Relaxed structures: Ge4SSe2Te

Biaxial strain was applied to Ge4SSe2Te in the (001) plane. Positive strain is tensile. Indices refer to the conventional cell of the ordered crystal (Pm). The atoms and the rest of the lattice relaxed, so that the only stress is the imposed one.

Ge4SSe2Te (Pm), relaxed in rev-vdW-DF2 (VASP):
{"group": "Pm", "cell": {"a": 4.463, "b": 3.92, "c": 11.104, "beta": 90.45}, "sites": [["Ge", "1a", 0.566, 0, 0.3558], ["Ge", "1a", 0.8922, 0, 0.8841], ["Ge", "1b", 0.1526, 0.5, 0.1115], ["Ge", "1b", 0.3817, 0.5, 0.6318], ["S", "1a", 0.4999, 0, 0.1404], ["Se", "1a", 0.9986, 0, 0.6565], ["Se", "1b", 0.5091, 0.5, 0.861], ["Te", "1b", 0.9999, 0.5, 0.3589]]}

Ge4SSe2Te (Pm), -2% biaxial strain in the (001) plane, relaxed in rev-vdW-DF2 (VASP):
{"group": "Pm", "cell": {"a": 4.374, "b": 3.841, "c": 11.206, "beta": 90.36}, "sites": [["Ge", "1a", 0.5634, 0, 0.3533], ["Ge", "1a", 0.895, 0, 0.8836], ["Ge", "1b", 0.1501, 0.5, 0.113], ["Ge", "1b", 0.384, 0.5, 0.6318], ["S", "1a", 0.5093, 0, 0.1394], ["Se", "1a", 0.9896, 0, 0.6568], ["Se", "1b", 0.5003, 0.5, 0.8607], ["Te", "1b", 0.0083, 0.5, 0.3614]]}

Ge4SSe2Te (Pm), -1% biaxial strain in the (001) plane, relaxed in rev-vdW-DF2 (VASP):
{"group": "Pm", "cell": {"a": 4.418, "b": 3.88, "c": 11.156, "beta": 90.41}, "sites": [["Ge", "1a", 0.5651, 0, 0.3546], ["Ge", "1a", 0.8933, 0, 0.8838], ["Ge", "1b", 0.1514, 0.5, 0.1123], ["Ge", "1b", 0.3827, 0.5, 0.6319], ["S", "1a", 0.5048, 0, 0.1399], ["Se", "1a", 0.9938, 0, 0.6566], ["Se", "1b", 0.5044, 0.5, 0.8609], ["Te", "1b", 0.0045, 0.5, 0.36]]}

Ge4SSe2Te (Pm), +1% biaxial strain in the (001) plane, relaxed in rev-vdW-DF2 (VASP):
{"group": "Pm", "cell": {"a": 4.508, "b": 3.959, "c": 11.048, "beta": 90.57}, "sites": [["Ge", "1a", 0.5689, 0, 0.3569], ["Ge", "1a", 0.8904, 0, 0.8848], ["Ge", "1b", 0.1549, 0.5, 0.1106], ["Ge", "1b", 0.3782, 0.5, 0.6314], ["S", "1a", 0.496, 0, 0.1408], ["Se", "1a", 0.0013, 0, 0.6566], ["Se", "1b", 0.5133, 0.5, 0.861], ["Te", "1b", 0.997, 0.5, 0.3579]]}

Ge4SSe2Te (Pm), +2% biaxial strain in the (001) plane, relaxed in rev-vdW-DF2 (VASP):
{"group": "Pm", "cell": {"a": 4.552, "b": 3.998, "c": 10.984, "beta": 90.59}, "sites": [["Ge", "1a", 0.5698, 0, 0.3579], ["Ge", "1a", 0.889, 0, 0.8857], ["Ge", "1b", 0.1564, 0.5, 0.1094], ["Ge", "1b", 0.3772, 0.5, 0.6312], ["S", "1a", 0.4912, 0, 0.141], ["Se", "1a", 0.0062, 0, 0.657], ["Se", "1b", 0.5179, 0.5, 0.8611], ["Te", "1b", 0.9923, 0.5, 0.3568]]}

Ge4SSe2Te (Pm), +2% biaxial strain in the (001) plane, other dimensions held, relaxed in rev-vdW-DF2 (VASP):
{"group": "Pm", "cell": {"a": 4.552, "b": 3.998, "c": 11.103, "beta": 90.46}, "sites": [["Ge", "1a", 0.57, 0, 0.3558], ["Ge", "1a", 0.8884, 0, 0.8837], ["Ge", "1b", 0.1561, 0.5, 0.1114], ["Ge", "1b", 0.3781, 0.5, 0.6334], ["S", "1a", 0.4922, 0, 0.141], ["Se", "1a", 0.0058, 0, 0.6572], ["Se", "1b", 0.516, 0.5, 0.8609], ["Te", "1b", 0.9934, 0.5, 0.3567]]}
